Relaxed structures: Hf2TiN3

Biaxial strain was applied to Hf2TiN3 in the (0001) plane. Positive strain is tensile. Indices refer to the conventional cell of the ordered crystal (P-3m1). On the cubic axes of the simpler crystal in which Ti and Hf aren't told apart, (0001) is of the type {111}. The atoms and the rest of the lattice relaxed, so that the only stress is the imposed one.

Hf2TiN3 (P-3m1), +1.5% biaxial strain in the (0001) plane, relaxed in PBE (VASP):
{"group": "P-3m1", "cell": {"a": 3.207, "c": 7.567}, "sites": [["Hf", "2d", "1/3", "2/3", 0.3234], ["N", "1b", 0, 0, 0.5], ["N", "2d", "1/3", "2/3", 0.8402], ["Ti", "1a", 0, 0, 0]]}

Hf2TiN3 (P-3m1), +3% biaxial strain in the (0001) plane, relaxed in PBE (VASP):
{"group": "P-3m1", "cell": {"a": 3.254, "c": 7.49}, "sites": [["Hf", "2d", "1/3", "2/3", 0.3227], ["N", "1b", 0, 0, 0.5], ["N", "2d", "1/3", "2/3", 0.8392], ["Ti", "1a", 0, 0, 0]]}

Hf2TiN3 (P-3m1), +4.5% biaxial strain in the (0001) plane, relaxed in PBE (VASP) (doubtful):
{"group": "P-3m1", "cell": {"a": 3.302, "c": 7.412}, "sites": [["Hf", "2d", "1/3", "2/3", 0.3216], ["N", "1b", 0, 0, 0.5], ["N", "2d", "1/3", "2/3", 0.8379], ["Ti", "1a", 0, 0, 0]]}

Hf2TiN3 (P-3m1), +4.5% biaxial strain in the (0001) plane, other dimensions held, relaxed in PBE (VASP):
{"group": "P-3m1", "cell": {"a": 3.302, "c": 7.655}, "sites": [["Hf", "2d", "1/3", "2/3", 0.3223], ["N", "1b", 0, 0, 0.5], ["N", "2d", "1/3", "2/3", 0.8367], ["Ti", "1a", 0, 0, 0]]}
